Relaxed structures: ZrTiO4

In ZrTiO4, every O atom was replaced by S or Se. Each began in the structure of ZrTiO4, and the atoms and the lattice relaxed within its symmetry.

ZrTiO4 (C2/m), relaxed in LDA (CP2K):
{"group": "C2/m", "cell": {"a": 10.821, "b": 3.87, "c": 7.656, "beta": 110.77}, "sites": [["O", "4i", 0.0783, 0, 0.1516], ["O", "4i", 0.0832, 0, 0.6794], ["O", "4i", 0.1705, 0.5, 0.4797], ["O", "4i", 0.175, 0.5, 0.9633], ["Ti", "4i", 0.1326, 0, 0.9444], ["Zr", "4i", 0.1219, 0, 0.4294]]}

ZrTiS4 (C2/m), unstable to distortion according to a learned potential, relaxed in r2SCAN (VASP):
{"group": "C2/m", "cell": {"a": 11.817, "b": 4.969, "c": 9.936, "beta": 114.07}, "sites": [["S", "4i", 0.0954, 0, 0.1624], ["S", "4i", 0.1112, 0, 0.6847], ["S", "4i", 0.1414, 0.5, 0.4579], ["S", "4i", 0.1519, 0.5, 0.9529], ["Ti", "4i", 0.1307, 0, 0.9288], ["Zr", "4i", 0.1223, 0, 0.4203]]}

ZrTiS4 (C2/m), unstable to distortion according to a learned potential, relaxed in PBEsol (GPAW):
{"group": "C2/m", "cell": {"a": 11.469, "b": 4.93, "c": 9.832, "beta": 114.59}, "sites": [["S", "4i", 0.1019, 0, 0.1656], ["S", "4i", 0.1183, 0, 0.6877], ["S", "4i", 0.1345, 0.5, 0.4547], ["S", "4i", 0.1448, 0.5, 0.9505], ["Ti", "4i", 0.131, 0, 0.9313], ["Zr", "4i", 0.122, 0, 0.4232]]}

ZrTiS4 (C2/m), unstable to distortion according to a learned potential, relaxed in LDA (CP2K):
{"group": "C2/m", "cell": {"a": 11.208, "b": 4.899, "c": 9.718, "beta": 115.39}, "sites": [["S", "4i", 0.1076, 0, 0.1699], ["S", "4i", 0.1234, 0, 0.6916], ["S", "4i", 0.1286, 0.5, 0.4401], ["S", "4i", 0.1403, 0.5, 0.945], ["Ti", "4i", 0.1302, 0, 0.9371], ["Zr", "4i", 0.1222, 0, 0.4299]]}

ZrTiSe4 (C2/m), unstable to distortion according to a learned potential, relaxed in r2SCAN (VASP):
{"group": "C2/m", "cell": {"a": 12.209, "b": 5.227, "c": 10.466, "beta": 114.75}, "sites": [["Se", "4i", 0.1009, 0, 0.1651], ["Se", "4i", 0.1158, 0, 0.6853], ["Se", "4i", 0.1353, 0.5, 0.4529], ["Se", "4i", 0.1469, 0.5, 0.952], ["Ti", "4i", 0.1302, 0, 0.9261], ["Zr", "4i", 0.1233, 0, 0.4201]]}

ZrTiSe4 (C2/m), unstable to distortion according to a learned potential, relaxed in PBEsol (GPAW):
{"group": "C2/m", "cell": {"a": 11.703, "b": 5.187, "c": 10.303, "beta": 116.04}, "sites": [["Se", "4i", 0.1133, 0, 0.1741], ["Se", "4i", 0.1226, 0.5, 0.4358], ["Se", "4i", 0.1279, 0, 0.6934], ["Se", "4i", 0.1348, 0.5, 0.9419], ["Ti", "4i", 0.1291, 0, 0.9371], ["Zr", "4i", 0.1233, 0, 0.4327]]}

ZrTiSe4 (C2/m), unstable to distortion according to a learned potential, relaxed in LDA (CP2K):
{"group": "C2/m", "cell": {"a": 11.559, "b": 5.145, "c": 10.217, "beta": 116.16}, "sites": [["Se", "4i", 0.1152, 0, 0.175], ["Se", "4i", 0.1202, 0.5, 0.4342], ["Se", "4i", 0.1297, 0, 0.695], ["Se", "4i", 0.1331, 0.5, 0.941], ["Ti", "4i", 0.129, 0, 0.9379], ["Zr", "4i", 0.1238, 0, 0.4338]]}
